Relaxed structures: La2PBr2

In La2PBr2, every P atom was replaced by N, As or Sb. Each began in the structure of La2PBr2, and the atoms and the lattice relaxed within its symmetry.

La2PBr2 (P-3m1), relaxed in r2SCAN+D3(BJ) (VASP):
{"group": "P-3m1", "cell": {"a": 4.248, "c": 10.053}, "sites": [["Br", "2d", "1/3", "2/3", 0.6521], ["La", "2d", "1/3", "2/3", 0.1627], ["P", "1a", 0, 0, 0]]}

La2PBr2 (P-3m1), relaxed in rev-vdW-DF2 (VASP):
{"group": "P-3m1", "cell": {"a": 4.237, "c": 10.049}, "sites": [["Br", "2d", "1/3", "2/3", 0.6513], ["La", "2d", "1/3", "2/3", 0.1628], ["P", "1a", 0, 0, 0]]}

La2NBr2 (P-3m1), relaxed in rev-vdW-DF2 (VASP):
{"group": "P-3m1", "cell": {"a": 3.885, "c": 10.033}, "sites": [["Br", "2d", "1/3", "2/3", 0.6572], ["La", "2d", "1/3", "2/3", 0.1393], ["N", "1a", 0, 0, 0]]}

La2AsBr2 (P-3m1), relaxed in rev-vdW-DF2 (VASP):
{"group": "P-3m1", "cell": {"a": 4.308, "c": 10.032}, "sites": [["As", "1a", 0, 0, 0], ["Br", "2d", "1/3", "2/3", 0.6495], ["La", "2d", "1/3", "2/3", 0.1683]]}

La2SbBr2 (P-3m1), relaxed in rev-vdW-DF2 (VASP):
{"group": "P-3m1", "cell": {"a": 4.466, "c": 10.011}, "sites": [["Br", "2d", "1/3", "2/3", 0.644], ["La", "2d", "1/3", "2/3", 0.1833], ["Sb", "1a", 0, 0, 0]]}

La2AsBr2 (P-3m1), held on the lattice of La2PBr2, relaxed in r2SCAN+D3(BJ) (VASP):
{"group": "P-3m1", "cell": {"a": 4.248, "c": 10.051}, "sites": [["As", "1a", 0, 0, 0], ["Br", "2d", "1/3", "2/3", 0.6465], ["La", "2d", "1/3", "2/3", 0.1695]]}

La2AsBr2 (P-3m1), held on the lattice of La2PBr2, relaxed in rev-vdW-DF2 (VASP):
{"group": "P-3m1", "cell": {"a": 4.237, "c": 10.049}, "sites": [["As", "1a", 0, 0, 0], ["Br", "2d", "1/3", "2/3", 0.6454], ["La", "2d", "1/3", "2/3", 0.1701]]}
